Relaxed structures: Au2Ge3

In Au2Ge3, every Au atom was replaced by Cu, Pd or Ag. Each began in the structure of Au2Ge3, and the atoms and the lattice relaxed within its symmetry.

Au2Ge3 (P63/mmc), relaxed in rVV10 (Quantum ESPRESSO):
{"group": "P6_3/mmc", "cell": {"a": 4.343, "c": 12.92}, "sites": [["Au", "4f", "1/3", "2/3", 0.1391], ["Ge", "2b", 0, 0, 0.25], ["Ge", "4f", "1/3", "2/3", 0.5711]]}

Au2Ge3 (P63/mmc), relaxed in r2SCAN (our DFT code):
{"group": "P6_3/mmc", "cell": {"a": 4.281, "c": 12.604}, "sites": [["Au", "4f", "1/3", "2/3", 0.1388], ["Ge", "2b", 0, 0, 0.25], ["Ge", "4f", "1/3", "2/3", 0.5709]]}

Au2Ge3 (P63/mmc), relaxed in MS-PBEl (VASP):
{"group": "P6_3/mmc", "cell": {"a": 4.292, "c": 12.427}, "sites": [["Au", "4f", "1/3", "2/3", 0.139], ["Ge", "2b", 0, 0, 0.25], ["Ge", "4f", "1/3", "2/3", 0.5718]]}

Au2Ge3 (P63/mmc), relaxed in HSEsol (our DFT code):
{"group": "P6_3/mmc", "cell": {"a": 4.252, "c": 12.41}, "sites": [["Au", "4f", "1/3", "2/3", 0.139], ["Ge", "2b", 0, 0, 0.25], ["Ge", "4f", "1/3", "2/3", 0.5714]]}

Au2Ge3 (P63/mmc), relaxed in HSE06 (our DFT code):
{"group": "P6_3/mmc", "cell": {"a": 4.29, "c": 12.571}, "sites": [["Au", "4f", "1/3", "2/3", 0.139], ["Ge", "2b", 0, 0, 0.25], ["Ge", "4f", "1/3", "2/3", 0.5707]]}

Cu2Ge3 (P63/mmc), relaxed in r2SCAN (our DFT code):
{"group": "P6_3/mmc", "cell": {"a": 3.971, "c": 11.884}, "sites": [["Cu", "4f", "1/3", "2/3", 0.1474], ["Ge", "2b", 0, 0, 0.25], ["Ge", "4f", "1/3", "2/3", 0.5647]]}

Cu2Ge3 (P63/mmc), relaxed in HSEsol (our DFT code):
{"group": "P6_3/mmc", "cell": {"a": 3.946, "c": 11.821}, "sites": [["Cu", "4f", "1/3", "2/3", 0.1475], ["Ge", "2b", 0, 0, 0.25], ["Ge", "4f", "1/3", "2/3", 0.5641]]}

Cu2Ge3 (P63/mmc), relaxed in HSE06 (our DFT code):
{"group": "P6_3/mmc", "cell": {"a": 3.988, "c": 11.978}, "sites": [["Cu", "4f", "1/3", "2/3", 0.1475], ["Ge", "2b", 0, 0, 0.25], ["Ge", "4f", "1/3", "2/3", 0.5635]]}

Pd2Ge3 (P63/mmc), relaxed in HSEsol (our DFT code):
{"group": "P6_3/mmc", "cell": {"a": 3.971, "c": 12.45}, "sites": [["Ge", "2b", 0, 0, 0.25], ["Ge", "4f", "1/3", "2/3", 0.5633], ["Pd", "4f", "1/3", "2/3", 0.1432]]}

Ag2Ge3 (P63/mmc), relaxed in rVV10 (Quantum ESPRESSO):
{"group": "P6_3/mmc", "cell": {"a": 4.146, "c": 14.025}, "sites": [["Ag", "4f", "1/3", "2/3", 0.1494], ["Ge", "2b", 0, 0, 0.25], ["Ge", "4f", "1/3", "2/3", 0.5477]]}

Ag2Ge3 (P63/mmc), relaxed in r2SCAN (our DFT code) (doubtful: it relaxed to a cell whose proportions differ from the given one's by over 8%):
{"group": "P6_3/mmc", "cell": {"a": 4.001, "c": 14.542}, "sites": [["Ag", "4f", "1/3", "2/3", 0.1527], ["Ge", "2b", 0, 0, 0.25], ["Ge", "4f", "1/3", "2/3", 0.5394]]}

Ag2Ge3 (P63/mmc), relaxed in MS-PBEl (VASP):
{"group": "P6_3/mmc", "cell": {"a": 4.151, "c": 13.184}, "sites": [["Ag", "4f", "1/3", "2/3", 0.1462], ["Ge", "2b", 0, 0, 0.25], ["Ge", "4f", "1/3", "2/3", 0.558]]}

Ag2Ge3 (P63/mmc), relaxed in HSEsol (our DFT code) (doubtful: it relaxed to a cell whose proportions differ from the given one's by over 8%):
{"group": "P6_3/mmc", "cell": {"a": 4.033, "c": 13.843}, "sites": [["Ag", "4f", "1/3", "2/3", 0.1503], ["Ge", "2b", 0, 0, 0.25], ["Ge", "4f", "1/3", "2/3", 0.5453]]}

Cu2Ge3 (P63/mmc), held on the lattice of Au2Ge3, relaxed in PBEsol (our DFT code):
{"group": "P6_3/mmc", "cell": {"a": 4.27, "c": 12.463}, "sites": [["Cu", "4f", "1/3", "2/3", 0.1462], ["Ge", "2b", 0, 0, 0.25], ["Ge", "4f", "1/3", "2/3", 0.5659]]}

Cu2Ge3 (P63/mmc), held on the lattice of Au2Ge3, relaxed in r2SCAN (our DFT code):
{"group": "P6_3/mmc", "cell": {"a": 4.281, "c": 12.604}, "sites": [["Cu", "4f", "1/3", "2/3", 0.1476], ["Ge", "2b", 0, 0, 0.25], ["Ge", "4f", "1/3", "2/3", 0.5604]]}

Cu2Ge3 (P63/mmc), held on the lattice of Au2Ge3, relaxed in HSEsol (our DFT code):
{"group": "P6_3/mmc", "cell": {"a": 4.251, "c": 12.411}, "sites": [["Cu", "4f", "1/3", "2/3", 0.1468], ["Ge", "2b", 0, 0, 0.25], ["Ge", "4f", "1/3", "2/3", 0.5618]]}

Cu2Ge3 (P63/mmc), held on the lattice of Au2Ge3, relaxed in HSE06 (our DFT code):
{"group": "P6_3/mmc", "cell": {"a": 4.29, "c": 12.569}, "sites": [["Cu", "4f", "1/3", "2/3", 0.1471], ["Ge", "2b", 0, 0, 0.25], ["Ge", "4f", "1/3", "2/3", 0.5604]]}
